Relaxed structures: Hf3N4

Biaxial strain was applied to Hf3N4 in the (111) plane. Positive strain is tensile. The atoms and the rest of the lattice relaxed, so that the only stress is the imposed one.

Hf3N4 (I-43d), -2% biaxial strain in the (111) plane, relaxed in PBE (VASP):
{"group": "R3c", "cell": {"a": 9.301, "c": 5.902}, "sites": [["Hf", "18b", 0.0459, 0.2107, 0.0846], ["N", "6a", 0, 0, 0.3668], ["N", "18b", 0.1196, 0.3792, 0.3765]]}

Hf3N4 (I-43d), -1% biaxial strain in the (111) plane, relaxed in PBE (VASP):
{"group": "R3c", "cell": {"a": 9.396, "c": 5.855}, "sites": [["Hf", "18b", 0.044, 0.2096, 0.084], ["N", "6a", 0, 0, 0.3663], ["N", "18b", 0.1208, 0.3788, 0.3772]]}

Hf3N4 (I-43d), +1% biaxial strain in the (111) plane, relaxed in PBE (VASP):
{"group": "R3c", "cell": {"a": 9.586, "c": 5.767}, "sites": [["Hf", "18b", 0.0386, 0.2068, 0.0824], ["N", "6a", 0, 0, 0.3668], ["N", "18b", 0.1235, 0.3761, 0.3786]]}

Hf3N4 (I-43d), +2% biaxial strain in the (111) plane, relaxed in PBE (VASP):
{"group": "R3c", "cell": {"a": 9.681, "c": 5.722}, "sites": [["Hf", "18b", 0.0345, 0.2048, 0.0815], ["N", "6a", 0, 0, 0.3669], ["N", "18b", 0.1246, 0.3731, 0.3795]]}

Hf3N4 (I-43d), +2% biaxial strain in the (111) plane, other dimensions held, relaxed in PBE (VASP):
{"group": "R3c", "cell": {"a": 9.681, "c": 5.812}, "sites": [["Hf", "18b", 0.0373, 0.2062, 0.0824], ["N", "6a", 0, 0, 0.3725], ["N", "18b", 0.1256, 0.3729, 0.3768]]}
